Relaxed structures: BaSbAsO6

Hydrostatic pressure was applied to BaSbAsO6. The atoms and the lattice relaxed at each pressure.

BaSbAsO6 (P312), relaxed in TPSS (VASP):
{"group": "P312", "cell": {"a": 5.17, "c": 5.841}, "sites": [["As", "1b", 0, 0, 0.5], ["Ba", "1c", "1/3", "2/3", 0], ["O", "6l", 0.314, 0.0423, 0.3128], ["Sb", "1f", "2/3", "1/3", 0.5]]}

BaSbAsO6 (P312), relaxed in TM (VASP):
{"group": "P312", "cell": {"a": 5.128, "c": 5.821}, "sites": [["As", "1b", 0, 0, 0.5], ["Ba", "1c", "1/3", "2/3", 0], ["O", "6l", 0.3137, 0.0415, 0.3123], ["Sb", "1f", "2/3", "1/3", 0.5]]}

BaSbAsO6 (P312), at 4 GPa, relaxed in HSE06 (our DFT code):
{"group": "P312", "cell": {"a": 5.07, "c": 5.692}, "sites": [["As", "1b", 0, 0, 0.5], ["Ba", "1c", "1/3", "2/3", 0], ["O", "6l", 0.3128, 0.0418, 0.3128], ["Sb", "1f", "2/3", "1/3", 0.5]]}

BaSbAsO6 (P312), at 4 GPa, relaxed in PBEsol (GPAW):
{"group": "P312", "cell": {"a": 5.096, "c": 5.668}, "sites": [["As", "1b", 0, 0, 0.5], ["Ba", "1c", "1/3", "2/3", 0], ["O", "6l", 0.3148, 0.0435, 0.308], ["Sb", "1f", "2/3", "1/3", 0.5]]}

BaSbAsO6 (P312), at 4 GPa, relaxed in r2SCAN (our DFT code):
{"group": "P312", "cell": {"a": 5.082, "c": 5.701}, "sites": [["As", "1b", 0, 0, 0.5], ["Ba", "1c", "1/3", "2/3", 0], ["O", "6l", 0.313, 0.042, 0.3115], ["Sb", "1f", "2/3", "1/3", 0.5]]}

BaSbAsO6 (P312), at 4 GPa, relaxed in LDA (our DFT code):
{"group": "P312", "cell": {"a": 5.054, "c": 5.576}, "sites": [["As", "1b", 0, 0, 0.5], ["Ba", "1c", "1/3", "2/3", 0], ["O", "6l", 0.3125, 0.0413, 0.3072], ["Sb", "1f", "2/3", "1/3", 0.5]]}

BaSbAsO6 (P312), at 4 GPa, relaxed in TPSS (VASP):
{"group": "P312", "cell": {"a": 5.129, "c": 5.708}, "sites": [["As", "1b", 0, 0, 0.5], ["Ba", "1c", "1/3", "2/3", 0], ["O", "6l", 0.3138, 0.0422, 0.3088], ["Sb", "1f", "2/3", "1/3", 0.5]]}

BaSbAsO6 (P312), at 4 GPa, relaxed in TM (VASP):
{"group": "P312", "cell": {"a": 5.092, "c": 5.688}, "sites": [["As", "1b", 0, 0, 0.5], ["Ba", "1c", "1/3", "2/3", 0], ["O", "6l", 0.3136, 0.042, 0.3081], ["Sb", "1f", "2/3", "1/3", 0.5]]}

BaSbAsO6 (P312), at 8 GPa, relaxed in HSE06 (our DFT code):
{"group": "P312", "cell": {"a": 5.04, "c": 5.582}, "sites": [["As", "1b", 0, 0, 0.5], ["Ba", "1c", "1/3", "2/3", 0], ["O", "6l", 0.3127, 0.0422, 0.3093], ["Sb", "1f", "2/3", "1/3", 0.5]]}

BaSbAsO6 (P312), at 8 GPa, relaxed in PBEsol (GPAW):
{"group": "P312", "cell": {"a": 5.066, "c": 5.552}, "sites": [["As", "1b", 0, 0, 0.5], ["Ba", "1c", "1/3", "2/3", 0], ["O", "6l", 0.3148, 0.0445, 0.3041], ["Sb", "1f", "2/3", "1/3", 0.5]]}

BaSbAsO6 (P312), at 8 GPa, relaxed in r2SCAN (our DFT code):
{"group": "P312", "cell": {"a": 5.052, "c": 5.588}, "sites": [["As", "1b", 0, 0, 0.5], ["Ba", "1c", "1/3", "2/3", 0], ["O", "6l", 0.3129, 0.0426, 0.3079], ["Sb", "1f", "2/3", "1/3", 0.5]]}

BaSbAsO6 (P312), at 8 GPa, relaxed in LDA (our DFT code):
{"group": "P312", "cell": {"a": 5.027, "c": 5.465}, "sites": [["As", "1b", 0, 0, 0.5], ["Ba", "1c", "1/3", "2/3", 0], ["O", "6l", 0.3124, 0.0424, 0.3034], ["Sb", "1f", "2/3", "1/3", 0.5]]}

BaSbAsO6 (P312), at 8 GPa, relaxed in TPSS (VASP):
{"group": "P312", "cell": {"a": 5.097, "c": 5.588}, "sites": [["As", "1b", 0, 0, 0.5], ["Ba", "1c", "1/3", "2/3", 0], ["O", "6l", 0.3136, 0.0429, 0.3049], ["Sb", "1f", "2/3", "1/3", 0.5]]}

BaSbAsO6 (P312), at 8 GPa, relaxed in TM (VASP):
{"group": "P312", "cell": {"a": 5.063, "c": 5.569}, "sites": [["As", "1b", 0, 0, 0.5], ["Ba", "1c", "1/3", "2/3", 0], ["O", "6l", 0.3135, 0.0431, 0.304], ["Sb", "1f", "2/3", "1/3", 0.5]]}

BaSbAsO6 (P312), at 16 GPa, relaxed in HSE06 (our DFT code):
{"group": "P312", "cell": {"a": 4.996, "c": 5.385}, "sites": [["As", "1b", 0, 0, 0.5], ["Ba", "1c", "1/3", "2/3", 0], ["O", "6l", 0.3126, 0.0442, 0.3026], ["Sb", "1f", "2/3", "1/3", 0.5]]}

BaSbAsO6 (P312), at 16 GPa, relaxed in PBEsol (GPAW):
{"group": "P312", "cell": {"a": 5.024, "c": 5.337}, "sites": [["As", "1b", 0, 0, 0.5], ["Ba", "1c", "1/3", "2/3", 0], ["O", "6l", 0.3148, 0.0484, 0.2962], ["Sb", "1f", "2/3", "1/3", 0.5]]}

BaSbAsO6 (P312), at 16 GPa, relaxed in r2SCAN (our DFT code):
{"group": "P312", "cell": {"a": 5.01, "c": 5.382}, "sites": [["As", "1b", 0, 0, 0.5], ["Ba", "1c", "1/3", "2/3", 0], ["O", "6l", 0.3128, 0.0455, 0.3007], ["Sb", "1f", "2/3", "1/3", 0.5]]}

BaSbAsO6 (P312), at 16 GPa, relaxed in LDA (our DFT code):
{"group": "P312", "cell": {"a": 4.991, "c": 5.253}, "sites": [["As", "1b", 0, 0, 0.5], ["Ba", "1c", "1/3", "2/3", 0], ["O", "6l", 0.3124, 0.0466, 0.2954], ["Sb", "1f", "2/3", "1/3", 0.5]]}

BaSbAsO6 (P312), at 16 GPa, relaxed in TPSS (VASP):
{"group": "P312", "cell": {"a": 5.052, "c": 5.373}, "sites": [["As", "1b", 0, 0, 0.5], ["Ba", "1c", "1/3", "2/3", 0], ["O", "6l", 0.3135, 0.0459, 0.2972], ["Sb", "1f", "2/3", "1/3", 0.5]]}

BaSbAsO6 (P312), at 16 GPa, relaxed in TM (VASP):
{"group": "P312", "cell": {"a": 5.029, "c": 5.336}, "sites": [["As", "1b", 0, 0, 0.5], ["Ba", "1c", "1/3", "2/3", 0], ["O", "6l", 0.3135, 0.048, 0.2952], ["Sb", "1f", "2/3", "1/3", 0.5]]}
